Relaxed structures: Ca10N4SeS3

In Ca10N4SeS3, every Ca atom was replaced by Mg, Sr or Ba. Each began in the structure of Ca10N4SeS3, and the atoms and the lattice relaxed within its symmetry.

Ca10N4SeS3 (P1), relaxed in HSE12s+SOC:
18
Lattice="6.5508 -2.3149 -0.0298 2.271 2.3146 6.1875 -4.2801 -4.6311 6.2183" pbc="T T T"
Ca 3.906 -2.321 1.691
Ca 0.32 -2.317 2.339
N 6.238 -2.327 2.565
N 2.578 -2.33 3.612
Ca 1.947 -0.008 3.803
Ca 4.996 -2.383 4.539
Se 4.088 0.004 5.948
S 4.013 -4.635 6
Ca 2.248 -2.342 6.174
S 0.51 -4.618 6.408
S 0.532 -0.014 6.397
Ca -0.439 -2.31 7.865
Ca 2.565 -4.63 8.566
N 1.954 -2.304 8.776
N -1.723 -2.302 9.823
Ca 4.202 -2.308 10.003
Ca 0.702 -2.249 10.73
Ca 4.51 -4.604 12.333

Mg10N4SeS3 (P1), relaxed in PBEsol:
18
Lattice="6.0078 -2.0021 0.117 2.219 2.0024 5.6822 -3.7897 -4.0061 5.566" pbc="T T T"
Mg 3.665 -2.003 1.69
Mg 0.403 -2.001 2.177
N 5.782 -2.011 2.441
N 2.427 -2.016 3.371
Mg 1.807 -0.006 3.488
Mg 4.644 -2.079 4.184
S 3.897 -4.014 5.643
Se 3.963 0.008 5.595
Mg 2.2 -2.028 5.665
S 0.555 -0.019 5.748
S 0.549 -3.988 5.754
Mg -0.191 -2.001 7.205
Mg 2.602 -4.008 7.89
N 1.997 -1.994 8.003
N -1.385 -1.99 8.924
Mg 3.99 -1.997 9.15
Mg 0.836 -1.929 9.716
Mg 4.413 -3.979 11.326

Mg10N4SeS3 (P1), relaxed in r2SCAN:
18
Lattice="6.0444 -1.994 0.1364 2.2504 1.9941 5.7022 -3.7948 -3.9899 5.5668" pbc="T T T"
Mg 3.694 -1.996 1.71
Mg 0.423 -1.991 2.181
N 5.823 -2.003 2.477
N 2.445 -2.008 3.378
Mg 1.81 -0.006 3.506
Mg 4.689 -2.064 4.211
Se 3.997 0.008 5.624
S 3.939 -3.998 5.665
Mg 2.232 -2.02 5.679
S 0.58 -3.972 5.772
S 0.582 -0.019 5.766
Mg -0.169 -1.994 7.223
Mg 2.659 -3.993 7.906
N 2.039 -1.986 8.039
N -1.37 -1.983 8.93
Mg 4.024 -1.989 9.185
Mg 0.877 -1.927 9.742
Mg 4.476 -3.963 11.357

Mg10N4SeS3 (P1), relaxed in HSE12s+SOC:
18
Lattice="6.0059 -1.9856 0.129 2.2294 1.9857 5.6885 -3.7773 -3.9735 5.5606" pbc="T T T"
Mg 3.679 -1.986 1.708
Mg 0.417 -1.984 2.18
N 5.783 -1.994 2.471
N 2.431 -1.999 3.368
Mg 1.79 -0.007 3.492
Mg 4.643 -2.056 4.193
Se 3.971 0.009 5.615
S 3.911 -3.982 5.653
Mg 2.21 -2.012 5.662
S 0.566 -3.956 5.756
S 0.569 -0.019 5.751
Mg -0.165 -1.986 7.214
Mg 2.634 -3.976 7.89
N 2.012 -1.978 8.025
N -1.367 -1.975 8.913
Mg 3.986 -1.98 9.158
Mg 0.848 -1.92 9.716
Mg 4.433 -3.946 11.326

Sr10N4SeS3 (P1), relaxed in PBEsol:
18
Lattice="6.9316 -2.4548 -0.0444 2.3906 2.4541 6.5127 -4.5408 -4.9098 6.5579" pbc="T T T"
Sr 4.118 -2.464 1.731
Sr 0.314 -2.455 2.451
N 6.575 -2.468 2.695
N 2.749 -2.469 3.795
Sr 2.078 -0.009 4.004
Sr 5.286 -2.523 4.809
Se 4.277 0.003 6.249
S 4.194 -4.913 6.309
Sr 2.366 -2.484 6.501
S 0.587 -0.011 6.739
S 0.556 -4.9 6.757
Sr -0.489 -2.447 8.247
Sr 2.676 -4.91 9.009
N 2.027 -2.443 9.244
N -1.814 -2.441 10.346
Sr 4.448 -2.447 10.541
Sr 0.727 -2.388 11.342
Sr 4.746 -4.882 12.983

Sr10N4SeS3 (P1), relaxed in r2SCAN:
18
Lattice="7.0147 -2.4736 -0.0404 2.4237 2.473 6.6003 -4.5911 -4.9478 6.6416" pbc="T T T"
Sr 4.169 -2.481 1.764
Sr 0.331 -2.474 2.477
N 6.659 -2.486 2.74
N 2.777 -2.488 3.841
Sr 2.092 -0.01 4.071
Sr 5.35 -2.539 4.868
Se 4.337 0.004 6.341
S 4.258 -4.951 6.397
Sr 2.4 -2.502 6.588
S 0.564 -4.936 6.84
S 0.592 -0.013 6.824
Sr -0.488 -2.467 8.364
Sr 2.728 -4.948 9.119
N 2.063 -2.462 9.373
N -1.836 -2.46 10.477
Sr 4.496 -2.465 10.69
Sr 0.744 -2.409 11.484
Sr 4.813 -4.92 13.154

Sr10N4SeS3 (P1), relaxed in HSE12s+SOC:
18
Lattice="6.9859 -2.4642 -0.0402 2.4138 2.4636 6.581 -4.5723 -4.9295 6.6224" pbc="T T T"
Sr 4.157 -2.47 1.77
Sr 0.326 -2.463 2.472
N 6.629 -2.477 2.736
N 2.767 -2.478 3.834
Sr 2.08 -0.012 4.056
Sr 5.327 -2.53 4.85
Se 4.322 0.004 6.327
S 4.244 -4.934 6.381
Sr 2.39 -2.495 6.567
S 0.561 -4.918 6.816
S 0.587 -0.013 6.804
Sr -0.483 -2.46 8.348
Sr 2.718 -4.931 9.094
N 2.053 -2.453 9.345
N -1.827 -2.452 10.449
Sr 4.476 -2.454 10.651
Sr 0.741 -2.401 11.444
Sr 4.792 -4.9 13.107

Ba10N4SeS3 (P1), relaxed in PBEsol:
18
Lattice="7.4389 -2.5614 -0.0415 2.5547 2.5137 7.0164 -4.861 -5.1059 7.0969" pbc="T T T"
Ba 4.503 -2.545 1.796
Ba 0.285 -2.387 2.537
N 6.938 -2.6 3.115
N 3.113 -2.573 3.922
Ba 2.189 -4.922 4.346
Ba 2.268 -0.222 4.437
Ba 5.586 -2.664 5.262
Se 4.553 0.031 6.748
S 4.454 -5.18 6.865
S 0.641 -5.067 7.265
S 0.657 -0.091 7.272
Ba 2.589 -2.643 7.441
Ba -0.591 -2.591 8.924
Ba 2.922 -5.307 9.763
N 2.195 -2.535 10.003
N -1.969 -2.586 11.125
Ba 0.839 -2.499 12.221
Ba 5.033 -5.093 13.624

Ba10N4SeS3 (P1), relaxed in r2SCAN:
18
Lattice="7.5526 -2.6147 -0.0079 2.6242 2.5609 7.1086 -4.9049 -5.2183 7.1638" pbc="T T T"
Ba 4.575 -2.597 1.839
Ba 0.313 -2.407 2.54
N 7.089 -2.668 3.216
N 3.133 -2.621 3.939
Ba 2.235 -4.997 4.404
Ba 2.307 -0.263 4.531
Ba 5.698 -2.727 5.347
Se 4.676 0.034 6.816
S 4.559 -5.298 6.957
S 0.682 -5.171 7.374
S 0.676 -0.112 7.383
Ba 2.659 -2.71 7.6
Ba -0.61 -2.656 9.043
Ba 3.012 -5.459 9.905
N 2.333 -2.58 10.162
N -2.018 -2.657 11.224
Ba 0.958 -2.555 12.367
Ba 5.179 -5.203 13.757

Ba10N4SeS3 (P1), relaxed in HSE12s+SOC:
18
Lattice="7.531 -2.6032 -0.0068 2.6127 2.535 7.1147 -4.8881 -5.1903 7.1807" pbc="T T T"
Ba 4.566 -2.578 1.85
Ba 0.297 -2.371 2.526
N 7.06 -2.659 3.235
N 3.139 -2.609 3.936
Ba 2.223 -4.948 4.408
Ba 2.302 -0.296 4.562
Ba 5.676 -2.721 5.35
Se 4.657 0.032 6.83
S 4.545 -5.279 6.974
S 0.688 -5.143 7.378
S 0.672 -0.128 7.395
Ba 2.657 -2.711 7.66
Ba -0.62 -2.656 9.068
Ba 3.019 -5.464 9.924
N 2.325 -2.568 10.187
N -2.016 -2.658 11.232
Ba 0.968 -2.552 12.376
Ba 5.159 -5.181 13.734
